Computed properties of Zn4SnTe5 (Imm2)

Zn4SnTe5 was modelled from Cd4SnTe5 (Imm2; itself made from PbCd4Te5 by substitution) by replacing Cd by Zn.

r2SCAN: meta-GGA DFT (VASP), gave the structure
HSE06: hybrid DFT (VASP), at the r2SCAN geometry
PBEsol: plane-wave DFT (VASP), relaxed for itself

Computing times, on virtual CPUs of a shared Intel Xeon server
Method | k-points | One run
r2SCAN (VASP) | 7×7×7 | not given
r2SCAN (GPAW) | 7×7×7 | 50 min on 8 CPUs
PBEsol (VASP) | 7×7×7 | not given
GLLB-SC (GPAW) | 7×7×7 | 11 min on 4 CPUs
HSE06 (VASP) | 3×3×3 | not given
One run is the wall time to compute the 10-atom cell from scratch, at fixed geometry with those k-points, plus any analysis of its bands, orbitals and charges, which differs between methods.

Spin-orbit coupling is left out of the properties listed below, though the crystal holds Te.

The crystal is orthorhombic (Imm2). Its primitive cell in JSON:
{"lattice_angstrom": [[-4.3386, 0.0, 0.0], [0.0, 0.0, -6.1809], [2.1693, -11.6779, -3.0905]], "species": ["Zn", "Zn", "Zn", "Zn", "Sn", "Te", "Te", "Te", "Te", "Te"], "fractional": [[0.3901, 0.6107, 0.7802], [0.7907, 0.1995, 0.5813], [0.2093, 0.7808, 0.4187], [0.6099, 0.3908, 0.2198], [0.0, 0.9903, 0.0], [0.882, 0.8573, 0.764], [0.3003, 0.4352, 0.6006], [0.6997, 0.0358, 0.3994], [0.118, 0.6213, 0.236], [0.5, 0.3283, 0.0]]}

Zn has 4 Te at 2.63 to 2.78 Å; Sn has 4 Te at 3.01 to 3.16 Å.

At 0 K, the machine-learned potential PET-OMat-S finds a vibration that is very soft or unstable.

Property | Method and value
Band gap (eV) | r2SCAN gives 1.08, HSE06 gives 1.38, PBEsol gives 0.77
Formation energy (eV/atom) | r2SCAN gives −0.413, PBEsol gives −0.276
Volume per atom (Å³) | r2SCAN gives 31.32, PBEsol gives 30.56
Harmonic-mean electron mass (m_e) | r2SCAN gives 0.793, PBEsol gives 0.727

In r2SCAN the gap is indirect; the valence edge is mainly Te p; the conduction edge is mainly Sn p and Te p.